Crystal record: TaNb2Co2Mo (Cmmm)

TaNb2Co2Mo was modelled from TaNb2W2Mo (Cmmm; itself made from NbW by substitution) by replacing W by Co.

Our DFT code relaxed the cell in r2SCAN, with our DFT code's soft PAW datasets, plane waves to 500 eV, Gaussian smearing of 0.1 eV. A copy was also relaxed with the hybrid HSE06 (our DFT code) and PBEsol (our DFT code).

Computing times, on virtual CPUs of a shared AMD EPYC server
Method | k-points | One run
r2SCAN (our DFT code) | 14×14×3 | 59 s on 1 CPU
r2SCAN (VASP) | 14×14×3 | not given
PBEsol (our DFT code) | 14×14×3 | 36 s on 1 CPU
r2SCAN (our DFT code, second run) | 14×14×3 | 1.9 min on 1 CPU
HSE06 (our DFT code) | 11×11×3 | 40 s on 4 CPUs
RPA@r2SCAN (VASP) | n/a | not given
One run is the wall time to compute the 6-atom cell from scratch, at fixed geometry with those k-points, plus any analysis of its bands, orbitals and charges, which differs between methods. The RPA's time for a cell covers about twenty starts of its program, on the primitive cell and several k-meshes, which count as one run.

The properties listed below are for a state with no moment on Co. HSE06 tends to make a metal's bands too wide and its moments too large, so a GGA is often nearer to measurement. The density of states is a broadened average over interpolated bands, and can be 20% or more from the value at the Fermi level itself.

The crystal is orthorhombic, Cmmm (No. 65), with a = 3.456 Å, b = 4.286 Å, c = 12.040 Å. Its sites are Nb 4k (0, 0, 0.1913); Mo 2b (0, 1/2, 0); Ta 2d (0, 0, 1/2); Co 4l (0, 1/2, 0.3486).

Property | r2SCAN | HSE06 | PBEsol
Formation energy (eV/atom) | 0.053 | 0.220 | −0.043
Volume per atom (Å³) | 14.86 | 14.69 | 14.59
Bulk modulus (GPa) | n/a | n/a | 228
Density of states at E_F (states/eV per atom) | 0.87 | 0.68 | 0.91
Shear modulus (GPa) | n/a | n/a | 68
Debye temperature from elasticity (K) | n/a | n/a | 342

It has no band gap in r2SCAN, and the states at the Fermi level are mainly Co d and Nb d. It has none in HSE06 either.

At 0 K, r2SCAN finds no imaginary vibration at the zone centre, though the machine-learned potential MACE-MPA-0 finds a vibration that is very soft or unstable. In r2SCAN it is unstable against its elements. The RPA's numerical error is about 5 meV per atom in a crystal with a clear gap and 15 in one without, or at times three times that, so it doesn't resolve smaller differences. Its formation energies count from magnetic elements whose own energies can be 0.1 to 0.2 eV per atom off. In RPA@r2SCAN (VASP), at the r2SCAN geometry, this crystal's formation energy from the elements is 0.009 eV/atom.